AgSn2P3 (Cc)

AgSn2P3 was built from AgSn2As3 (Cc) by replacing As by P.

Method
We optimised the atoms and lattice with plane-wave PBEsol in our DFT code, keeping the symmetry. We then ran the hybrid HSE06 (our DFT code) and r2SCAN (VASP) on the result. For comparison we relaxed it with the machine-learned potential PET-OMat-S.

Computing times, on virtual CPUs of a shared Intel Xeon server
Method | k-points | One run
PBEsol (our DFT code) | 5×5×5 | 3.2 min on 1 CPU
r2SCAN (VASP) | 5×5×5 | not given
mTASK (VASP) | 5×5×5 | not given
HSE06 (our DFT code) | 3×3×3 | 2.2 min on 2 CPUs
PET-OMat-S | n/a | under 1 s on 1 CPU
One run is the wall time to compute the 12-atom cell from scratch, at fixed geometry with those k-points, plus any analysis of its bands, orbitals and charges, which differs between methods.

The formation energy's elemental references include orthorhombic P.

Properties
Band gap (eV): HSE06 gives 0.36, r2SCAN gives 0.06
Formation energy (eV/atom): PBEsol gives 0.007, PET-OMat-S gives 0.002
Volume per atom (Å³): PBEsol gives 24.27, PET-OMat-S gives 25.47
Bulk modulus (GPa): PET-OMat-S gives 56

Stability
At 0 K, PET-OMat-S finds no imaginary vibration at the zone centre.

Structure
The crystal is monoclinic (Cc). Its primitive cell in POSCAR format:
AgSn2P3
1.0
3.5343 -6.1512 0.0015
3.5343 6.1512 0.0015
-2.3274 0 6.6984
P Ag Sn
6 2 4
Direct
0.5453 0.7084 0.8683
0.7084 0.5453 0.3683
0.3612 0.8643 0.3721
0.8643 0.3612 0.8721
0.1797 0.023 0.8595
0.023 0.1797 0.3595
0.9103 0.08 0.9964
0.08 0.9103 0.4964
0.7484 0.2446 0.4894
0.2446 0.7484 0.9894
0.555 0.3913 0.9871
0.3913 0.555 0.4871

Ag has 4 P at 2.44 to 2.46 Å; Sn has 4 P at 2.48 to 2.57 Å.